Relaxed structures: CsCaI2Br

One point defect at a time was put into CsCaI2Br: I-on-Br antisite; Br-on-I antisite. The perfect cell has 30 atoms. Its lattice was held, and the atoms relaxed.

A neutral I-on-Br antisite in CsCaI2Br (Pmmm), 30-atom cell, relaxed in PBEsol (GPAW):
{"group": "C2/m", "cell": {"a": 18.761, "b": 11.101, "c": 13.411, "beta": 118.46}, "sites": [["Br", "2d", 0, 0.5, 0.5], ["Br", "4i", 0.0002, 0.5, 0.837], ["Br", "4i", 0.0009, 0, 0.1707], ["Ca", "4h", 0, 0.2599, 0.5], ["Ca", "8j", 0.0003, 0.2505, 0.8331], ["Cs", "4i", 0.2435, 0, 0.3297], ["Cs", "4i", 0.249, 0.5, 0.3319], ["Cs", "4i", 0.2496, 0, 0.9988], ["I", "2c", 0, 0, 0.5], ["I", "8j", 0.1326, 0.2486, 0.0885], ["I", "8j", 0.1332, 0.2559, 0.4218], ["I", "8j", 0.1336, 0.2552, 0.756]]}

A neutral Br-on-I antisite in CsCaI2Br (Pmmm), 30-atom cell, relaxed in PBEsol (GPAW):
30
Lattice="-4.4705 -5.5504 -8.2464 -4.4705 5.5504 -8.2464 8.941 -5.5504 -8.2464" pbc="T T T"
Br -0.004 -5.55 -22.695
I 0.01 -5.55 -18.778
Ca -2.222 -5.55 -16.523
Ca 2.225 -5.55 -16.514
Br -2.218 -2.777 -16.517
Br 2.237 -8.322 -16.436
Br 2.237 -2.779 -16.436
Ca -6.793 0 -16.416
Ca 2.317 0 -16.42
I -0.005 -5.55 -14.309
I 4.45 -5.55 -14.29
I -4.47 0 -14.297
I 0.008 0 -14.291
Cs 2.244 -8.32 -12.403
Cs -2.233 -2.785 -12.362
Cs 2.244 -2.781 -12.403
I -0.051 -5.55 -10.404
I 4.525 -5.55 -10.408
I -4.465 0 -10.434
I -0.017 0 -10.432
Ca 2.243 -5.55 -8.263
Br 2.253 -2.773 -8.27
Br -2.253 -2.774 -8.16
Ca -2.241 0 -8.229
Br -2.253 2.774 -8.16
I 0.024 0 -6.06
Cs -2.25 -2.777 -4.19
Cs -2.25 2.777 -4.19
Cs 2.238 -2.766 -4.115
I -0.001 0 -2.193
